Computed properties of Mn2Pd4SiGe (Amm2)

This crystal was derived from MnPd2Ge (Cmcm) by making a 1 + 1 superlattice of Ge and Si (001) planes (on the ordered crystal's own axes).

How was it computed?
PBEsol: plane-wave DFT (VASP), gave the structure
MACE-MPA-0: machine-learned potential, relaxed for itself
r2SCAN: meta-GGA DFT (VASP), at the PBEsol geometry
MGGAC: meta-GGA DFT (VASP), at the PBEsol geometry

Computing times, on virtual CPUs of a shared Intel Xeon server
Method | k-points | One run
PBEsol (VASP) | 12×12×5 | not given
r2SCAN (VASP) | 12×12×5 | not given
MGGAC (VASP) | 12×12×5 | not given
MACE-MPA-0 | n/a | under 1 s on 1 CPU
PBEsol+DMFT (w2dynamics) | 12×12×6 | 17 min on 16 CPUs
One run is the wall time to compute the 8-atom cell from scratch, at fixed geometry with those k-points, plus any analysis of its bands, orbitals and charges, which differs between methods. DMFT's k-points and times are for primitive cells, which can have fewer atoms, and one run covers its bands and all the iterations of its loop.

The formation energy's elemental references include antiferromagnetic fcc Mn. MGGAC is a meta-GGA whose exchange comes from a model hole and depends on the kinetic energy density alone. The density of states is a broadened average over interpolated bands, and can be 20% or more from the value at the Fermi level itself. The spins were started parallel, and another order may lie lower.

Where are the atoms?
Orthorhombic, Amm2 (No. 38), with a = 7.178 Å, b = 3.180 Å, c = 10.135 Å
Mn 2b (1/2, 0, 0.4635), 2a (0, 0, 0.5328)
Si 2b (1/2, 0, 0.7498)
Ge 2a (0, 0, 0.2483)
Pd 4c (0.304, 0, 0.1328), 4c (0.209, 0, 0.8700)

What does the calculation predict?
Property | Method and value
Formation energy (eV/atom) | PBEsol gives −0.386, MACE-MPA-0 gives −0.402
Spin moment per atom (μB) | PBEsol gives 1.02, r2SCAN gives 1.08, MGGAC gives 1.09
Volume per atom (Å³) | PBEsol gives 14.46, MACE-MPA-0 gives 14.98
Bulk modulus (GPa) | MACE-MPA-0 gives 125
Density of states within 0.4 eV of E_F (states/eV per atom) | PBEsol gives 0.44, r2SCAN gives 0.32, MGGAC gives 0.33

It has no band gap in PBEsol, and the states at the Fermi level are mainly Pd d and Mn d. Dynamical mean-field theory (PBEsol+DMFT in w2dynamics; U = 6 eV and J = 0.76 eV on Mn d; U = 5.1 eV and J = 0.7 eV on Pd d) describes the paramagnet at 600 K. Such results depend on U and J. The paramagnet is a bad metal, in which d electrons of Mn scatter too strongly to form quasiparticles, so it has no mass enhancement. It has unscreened d moments of up to 3.8 μB.

What is known of its stability?
At 0 K, MACE-MPA-0 finds no imaginary vibration in a supercell of 64 atoms.